Relaxed structures: In3GaP4

In In3GaP4, a fraction x of the Ga atoms was replaced by Al. Every composition used one cell of 16 atoms with 2 of these sites, and the atoms and the lattice relaxed.

In3GaP4 (P1), relaxed in PBE (VASP):
16
Lattice="-2.0609 -7.6593 0.0007 2.0609 -4.3391 -6.3314 8.2441 -0.0001 0.0003" pbc="T T T"
In 2.061 -8.5 -5.827
In 6.183 -8.5 -5.827
In 4.122 -4.896 -5.261
In 8.244 -4.896 -5.26
P 2.061 -4.735 -3.733
P 6.183 -4.735 -3.733
P 2.061 -8.691 -3.263
P 6.183 -8.691 -3.263
In 2.061 -2.405 -2.615
In 6.183 -2.405 -2.615
Ga 2.06 -6.547 -2.132
Ga 6.183 -6.547 -2.132
P 0 -6.402 -0.792
P 4.122 -6.402 -0.792
P 2.061 -2.817 -0.116
P 6.183 -2.817 -0.115
